Li2Mg2SbAs (P4mm)

Li2Mg2SbAs was modelled from Li2Mg2SbBi (P4mm) by replacing Bi by As.

Method
We optimised the atoms and lattice with plane-wave HSE06 in VASP, keeping the symmetry. For comparison we relaxed it with r2SCAN (VASP) and the machine-learned potential PET-OMat-S.

Computing times, on virtual CPUs of a shared Intel Xeon server
Method | k-points | One run
HSE06 (VASP) | 5×5×3 | not given
r2SCAN (VASP) | 6×6×4 | not given
SCAN (VASP) | 6×6×4 | not given
TASK (GPAW) | 6×6×4 | 64 s on 2 CPUs
DD-r2SCANH (VASP) | 3×3×2 | not given
PET-OMat-S | n/a | under 1 s on 1 CPU
One run is the wall time to compute the 6-atom cell from scratch, at fixed geometry with those k-points, plus any analysis of its bands, orbitals and charges, which differs between methods. One run of DD-r2SCANH (VASP) leaves out the run for its permittivity. Semilocal runs correct the energies, forces and stresses of HSE06 (VASP) for a coarse k-mesh, and a single run's time leaves them out.

A machine-learned potential finds that this structure, once disturbed, distorts and gains at least 82 meV per atom. Spin-orbit coupling is left out of the properties listed below, though the crystal holds Sb.

Structure
The crystal is tetragonal (P4mm). Its primitive cell in JSON:
{"lattice_angstrom": [[4.3824, 0.0, 0.0], [0.0, 4.3824, 0.0], [0.0, 0.0, 6.9135]], "species": ["Li", "Li", "Mg", "Mg", "Sb", "As"], "fractional": [[0.0, 0.0, 0.0325], [0.5, 0.5, 0.2907], [0.5, 0.0, 0.6387], [0.0, 0.5, 0.6387], [0.5, 0.5, 0.8988], [0.0, 0.0, 0.4125]]}

Stability
At 0 K, PBEsol in the program VASP finds it unstable, with imaginary vibration at the zone centre (down to 77i cm⁻¹), though local-orbital PBEsol+D3 in the program SIESTA finds no imaginary vibration at the zone centre.

Properties
Property | Method and value
Band gap (eV) | HSE06 gives 1.23, r2SCAN gives 1.19
Formation energy (eV/atom) | HSE06 gives −0.651, r2SCAN gives −0.678, PET-OMat-S gives −0.539
Volume per atom (Å³) | HSE06 gives 22.13, r2SCAN gives 22.27, PET-OMat-S gives 22.46
Harmonic-mean electron mass (m_e) | r2SCAN gives 0.338

In HSE06 the gap is indirect. TASK in the program GPAW disagrees on the band gap, giving 1.90 eV. Local-orbital PBEsol+D3 in the program SIESTA disagrees on the band gap, giving 0.65 eV.